Relaxed structures: ZnTiSb2

Sheets with different numbers of (0001) layers were taken from layered ZnTiSb2, stacked as in the bulk. Indices refer to the conventional cell of the ordered crystal (R3m). Each sheet stands free in vacuum, and its atoms and in-plane lattice relaxed.

ZnTiSb2 (R3m), relaxed in PBE+D3(BJ) (VASP):
{"group": "R3m", "cell": {"a": 4.115, "c": 19.572}, "sites": [["Sb", "3a", 0, 0, 0.1378], ["Sb", "3a", 0, 0, 0.6638], ["Ti", "3a", 0, 0, 0.9234], ["Zn", "3a", 0, 0, 0.525]]}

A sheet of ZnTiSb2 (R3m), 1 layer, relaxed in PBE+D3(BJ) (VASP):
4
Lattice="4.0937 0 0 -2.0469 3.5453 0 0 0 16.7514" pbc="T T F"
Sb 0 2.364 6.488
Ti 0 0 7.933
Zn 0 2.364 9.2
Sb 2.047 1.182 10.275

A sheet of ZnTiSb2 (R3m), 2 layers, relaxed in PBE+D3(BJ) (VASP):
8
Lattice="4.0976 0 0 -2.0488 3.5486 0 0 0 23.4726" pbc="T T F"
Sb 0 2.366 6.519
Ti 0 0 7.952
Zn 0 2.366 9.231
Sb 2.049 1.183 10.305
Sb 0 0 13.174
Ti 2.049 1.183 14.64
Zn 0 0 15.897
Sb 0 2.366 16.963

A sheet of ZnTiSb2 (R3m), 3 layers, relaxed in PBE+D3(BJ) (VASP):
12
Lattice="4.1022 0 0 -2.0511 3.5527 0 0 0 30.1938" pbc="T T F"
Sb 0 2.368 6.614
Ti 0 0 8.043
Zn 0 2.368 9.325
Sb 2.051 1.184 10.4
Sb 0 0 13.201
Ti 2.051 1.184 14.65
Zn 0 0 15.922
Sb 0 2.368 16.988
Sb 2.051 1.184 19.808
Ti 0 2.368 21.273
Zn 2.051 1.184 22.53
Sb 0 0 23.592

A sheet of ZnTiSb2 (R3m), 4 layers, relaxed in PBE+D3(BJ) (VASP):
16
Lattice="4.1035 0 0 -2.0518 3.5537 0 0 0 36.9149" pbc="T T F"
Sb 0 2.369 6.685
Ti 0 0 8.113
Zn 0 2.369 9.395
Sb 2.052 1.185 10.47
Sb 0 0 13.273
Ti 2.052 1.185 14.72
Zn 0 0 15.993
Sb 0 2.369 17.059
Sb 2.052 1.185 19.85
Ti 0 2.369 21.301
Zn 2.052 1.185 22.57
Sb 0 0 23.635
Sb 0 2.369 26.466
Ti 0 0 27.932
Zn 0 2.369 29.186
Sb 2.052 1.185 30.25
